W2Au10ZnPd3 (Amm2)

This crystal was derived from WPt5Pd2 (Fmmm) by replacing Pt by Au, then replacing 25% of the Pd by Zn in an ordered pattern.

We optimised the atoms and lattice with plane-wave r2SCAN in VASP, keeping the symmetry. For comparison we relaxed it with PBEsol (VASP) and the machine-learned potential MACE-MPA-0.

Computing times, on virtual CPUs of a shared Intel Xeon server
Method | k-points | One run
r2SCAN (VASP) | 6×5×5 | not given
r2SCAN (GPAW) | 6×5×5 | 39 min on 8 CPUs
PBEsol (VASP) | 6×5×5 | not given
TM (VASP) | 6×5×5 | not given
MACE-MPA-0 | n/a | under 1 s on 1 CPU
One run is the wall time to compute the 16-atom cell from scratch, at fixed geometry with those k-points, plus any analysis of its bands, orbitals and charges, which differs between methods.

The density of states is a broadened average over interpolated bands, and can be 20% or more from the value at the Fermi level itself.

{"space_group": "Amm2 (No. 38)", "abc_angstrom": [5.974, 7.901, 11.24], "angles": [90, 90, 90], "sites": [["Zn", "2b", 0.5, 0, 0.255], ["Pd", "2a", 0, 0, 0.7637], ["Pd", "2b", 0.5, 0, 0.7407], ["Pd", "2a", 0, 0, 0.2377], ["W", "2a", 0, 0, 0.9975], ["W", "2b", 0.5, 0, 0.5063], ["Au", "2b", 0.5, 0, 0.0049], ["Au", "2a", 0, 0, 0.4968], ["Au", "8f", 0.2553, 0.2461, 0.3749], ["Au", "8f", 0.2473, 0.2502, 0.1244]]}

Formation energy (eV/atom): r2SCAN gives 0.155, PBEsol gives 0.116, MACE-MPA-0 gives 0.147
Volume per atom (Å³): r2SCAN gives 16.58, PBEsol gives 16.12, MACE-MPA-0 gives 17.10
Bulk modulus (GPa): MACE-MPA-0 gives 142
Density of states within 0.4 eV of E_F (states/eV per atom): r2SCAN gives 0.63, PBEsol gives 0.67

It has no band gap in r2SCAN, and the states at the Fermi level are mainly W d and Au d.

At 0 K, MACE-MPA-0 finds no imaginary vibration in a supercell of 32 atoms. In r2SCAN it is unstable against its elements.